Relaxed structures: MgIn2GeO6

In MgIn2GeO6, every Ge atom was replaced by Si or Hf. Each began in the structure of MgIn2GeO6, and the atoms and the lattice relaxed within its symmetry.

MgIn2SiO6 (P-6m2), held on the lattice of MgIn2GeO6, relaxed in PBE (VASP):
{"group": "P-6m2", "cell": {"a": 3.467, "c": 11.806}, "sites": [["In", "2g", 0, 0, 0.2564], ["Mg", "1f", "2/3", "1/3", 0.5], ["O", "1a", 0, 0, 0], ["O", "1b", 0, 0, 0.5], ["O", "2h", "1/3", "2/3", 0.1408], ["O", "2i", "2/3", "1/3", 0.315], ["Si", "1c", "1/3", "2/3", 0]]}
